Crystal record: MnSnO3 (R3c)

The starting structure is that of Fe2O3 (R-3c), with Fe replaced by equal parts of Mn and Sn in one ordered arrangement.

Structure relaxed by PBEsol in the program VASP. Relaxed separately: the machine-learned potential MACE-MPA-0.

Computing times, on virtual CPUs of a shared server
Method | k-points | One run
PBEsol (VASP) | 8×8×8 | 3.5 min on 4 CPUs
r2SCAN (VASP) | 8×8×8 | 5.7 min on 4 CPUs
MACE-MPA-0 | n/a | under 1 s on 1 CPU
One run is the wall time to compute the 10-atom cell from scratch, at fixed geometry with those k-points, plus any analysis of its bands, orbitals and charges, which differs between methods.

PBEsol often misses the gap of magnetic compounds like this one. The formation energy's elemental references include antiferromagnetic fcc Mn. Bulk MnSnO3 was computed with parallel spins. At its relaxed geometry under PBEsol, the lower of two antiparallel starts ends about 70 meV per magnetic atom lower, so the moment, gap and stability given are not the ground state's.

data_MnSnO3
_symmetry_space_group_name_H-M 'R3c'
_symmetry_Int_Tables_number 161
_cell_length_a 5.382
_cell_length_b 5.382
_cell_length_c 14.091
_cell_angle_alpha 90
_cell_angle_beta 90
_cell_angle_gamma 120
loop_
_atom_site_label
_atom_site_fract_x
_atom_site_fract_y
_atom_site_fract_z
O1 0.3584 0.0428 0.0791
Mn1 0 0 0.3655
Sn1 0 0 0.1471

At 0 K, MACE-MPA-0 finds no imaginary vibration in a supercell of 80 atoms.

Property | PBEsol | MACE-MPA-0
Formation energy (eV/atom) | −1.558 | n/a
Spin moment per atom (μB) | 0.99 | n/a
Volume per atom (Å³) | 11.78 | 12.41
Bulk modulus (GPa) | n/a | 170

It has no band gap in PBEsol, and the states at the Fermi level are mainly Mn d and O p.